Computed properties of Cd3Hg2ZnTe6 (Cm)

The starting structure is that of HgTe (F-43m), with 1/2 of the Hg replaced by Cd and 1/6 of the Hg replaced by Zn in one ordered arrangement.

Structure relaxed by r2SCAN in the program VASP. Also run on that structure: the hybrid HSE06 (VASP). Relaxed separately: PBEsol (VASP).

Computing times, on virtual CPUs of a shared Intel Xeon server
Method | k-points | One run
r2SCAN (VASP) | 5×3×5 | not given
r2SCAN (GPAW) | 5×3×5 | 27 min on 8 CPUs
PBEsol (VASP) | 5×3×5 | not given
mBJ (VASP) | 5×3×5 | not given
r2SCAN-L (VASP) | 5×3×5 | not given
PBEsol0 (VASP) | 3×2×3 | not given
HSE06 (VASP) | 3×2×3 | not given
One run is the wall time to compute the 12-atom cell from scratch, at fixed geometry with those k-points, plus any analysis of its bands, orbitals and charges, which differs between methods.

Spin-orbit coupling is left out of the properties listed below, though the crystal holds Hg and Te.

Property | Method and value
Band gap (eV) | r2SCAN gives 0.58, HSE06 gives 0.98, PBEsol gives 0.16
Formation energy (eV/atom) | r2SCAN gives −0.430, PBEsol gives −0.293
Volume per atom (Å³) | r2SCAN gives 34.16, PBEsol gives 33.23
Harmonic-mean electron mass (m_e) | r2SCAN gives 0.052
Harmonic-mean hole mass (m_e) | r2SCAN gives 0.13

In r2SCAN the gap is direct; the valence edge is mainly Te p; the conduction edge is mainly Te s and Hg s. The hybrid PBEsol0 in the program VASP disagrees on the band gap, giving 1.37 eV.

At 0 K, the machine-learned potential PET-MAD-S 1.6 finds no imaginary vibration in a supercell of 24 atoms.

data_Cd3Hg2ZnTe6
_symmetry_space_group_name_H-M 'Cm'
_symmetry_Int_Tables_number 8
_cell_length_a 19.973
_cell_length_b 4.588
_cell_length_c 9.195
_cell_angle_alpha 90
_cell_angle_beta 103.35
_cell_angle_gamma 90
loop_
_atom_site_label
_atom_site_fract_x
_atom_site_fract_y
_atom_site_fract_z
Zn1 0.334 0 0.6657
Cd1 0.9988 0 0.9947
Cd2 0.3334 0 0.1657
Cd3 0.9969 0 0.5037
Te1 0.7493 0 0.1273
Te2 0.4116 0 0.4665
Te3 0.0802 0 0.2927
Te4 0.0853 0 0.7906
Te5 0.7599 0 0.6284
Te6 0.4123 0 0.9441
Hg1 0.667 0 0.3423
Hg2 0.6712 0 0.8284